Crystal record: Hf2Ti2Se5S3 (P1)

Hf2Ti2Se5S3 was modelled from HfZrS4 (C2/c; itself made from HfS2 by substitution) by replacing Zr by Ti, then replacing 62.5% of the S by Se in an ordered pattern.

Our DFT code relaxed the cell in r2SCAN+rVV10, with our DFT code's soft PAW datasets, plane waves to 500 eV, Gaussian smearing of 0.1 eV. That geometry also served for the hybrid HSE06 (VASP).

Computing times, on virtual CPUs of a shared AMD EPYC server
Method | k-points | One run
r2SCAN+rVV10 (our DFT code) | 6×6×5 | 3.5 min on 2 CPUs
r2SCAN+rVV10 (VASP) | 6×6×5 | not given
TPSS (VASP) | 6×6×5 | not given
HISS (our DFT code) | 3×3×3 | 2.2 min on 2 CPUs
HSE06 (VASP) | 3×3×3 | not given
One run is the wall time to compute the 12-atom cell from scratch, at fixed geometry with those k-points, plus any analysis of its bands, orbitals and charges, which differs between methods. Semilocal runs correct the energies, forces and stresses of HISS (our DFT code) and HSE06 (VASP) for a coarse k-mesh, and a single run's time leaves them out.

The formation energy's elemental references include the S8 molecule. The HSE06 k-mesh is coarse, which can put its gap about 0.05 eV off.

data_Hf2Ti2Se5S3
_symmetry_space_group_name_H-M 'P1'
_symmetry_Int_Tables_number 1
_cell_length_a 6.236
_cell_length_b 7.04
_cell_length_c 7.071
_cell_angle_alpha 61.51
_cell_angle_beta 89.55
_cell_angle_gamma 89.61
loop_
_atom_site_label
_atom_site_fract_x
_atom_site_fract_y
_atom_site_fract_z
Se1 0.4113 0.4975 0.2393
Se2 0.0759 0.2438 0.0114
S1 0.9279 0.7691 0.0029
Se3 0.588 0.4968 0.7593
Se4 0.4255 0.9886 0.7546
Se5 0.0882 0.7637 0.4961
S2 0.9105 0.2507 0.518
S3 0.5753 0.9944 0.227
Ti1 0.2499 0.8784 0.1207
Ti2 0.7505 0.1179 0.879
Hf1 0.2457 0.3718 0.6251
Hf2 0.7512 0.6273 0.3667

Property | r2SCAN+rVV10 | HSE06
Band gap (eV) | 0.23 | 0.67
Formation energy (eV/atom) | −1.527 | n/a
Volume per atom (Å³) | 22.73 | n/a

The hybrid HISS in our DFT code disagrees on the band gap, giving 0.99 eV. SCAN+rVV10 in the program VASP has no result, as its relaxation didn't settle in 14 steps.

At 0 K, r2SCAN+rVV10 finds no imaginary vibration at the zone centre. Its r2SCAN+rVV10 energy of mixing from HfTiS4 and HfTiSe4 in the C2/c structure is +4 meV/atom.